Orthorhombic AgCu2Br3 from first principles

AgCu2Br3 was built from CsCu2I3 (Cmcm) by replacing I by Br, then replacing Cs by Ag.

We optimised the atoms and lattice with plane-wave r2SCAN in VASP, keeping the symmetry. We then ran the hybrid HSEsol (VASP) on the result. For comparison we relaxed it with PBEsol (VASP) and the machine-learned potential MACE-MPA-0.

Computing times, on virtual CPUs of a shared server
Method | k-points | One run
r2SCAN (VASP) | 4×4×5 | not given
r2SCAN (GPAW) | 4×4×5 | 8.6 min on 8 CPUs
PBEsol (VASP) | 4×4×5 | not given
r2SCAN (GPAW, second run) | 4×4×5 | 7.1 min on 8 CPUs
HSEsol (VASP) | 2×2×3 | not given
MACE-MPA-0 | n/a | under 1 s on 1 CPU
One run is the wall time to compute the 12-atom cell from scratch, at fixed geometry with those k-points, plus any analysis of its bands, orbitals and charges, which differs between methods.

An atom moved by 1.5 Å as the cell relaxed, so its bonds may not be those that it was built with. A machine-learned potential finds that this structure, once disturbed, distorts and gains at least 73 meV per atom. The formation energy's elemental references include the Br2 molecule.

The crystal is orthorhombic, Cmcm (No. 63), with a = 9.665 Å, b = 13.093 Å, c = 4.873 Å. Its sites are Cu 8e (0.144, 0, 0); Br 4c (0, 0.1282, 3/4), 8g (0.312, 0.1133, 1/4); Ag 4c (0, 0.4382, 1/4).

Property | r2SCAN | HSEsol | PBEsol | MACE-MPA-0
Band gap (eV) | 1.07 | 2.22 | 0.84 | n/a
Formation energy (eV/atom) | −0.393 | n/a | −0.287 | −0.337
Volume per atom (Å³) | 25.69 | n/a | 24.95 | 27.83
Harmonic-mean electron mass (m_e) | 0.322 | n/a | 0.280 | n/a
Highest TO phonon at Γ (cm⁻¹) | n/a | n/a | n/a | 207

In r2SCAN the gap is indirect; the valence edge is mainly Cu d; the conduction edge is mainly Ag s and Br p.

At 0 K, local-orbital AM05 in the program SIESTA finds it unstable, with imaginary vibration at the zone centre (down to 30i cm⁻¹).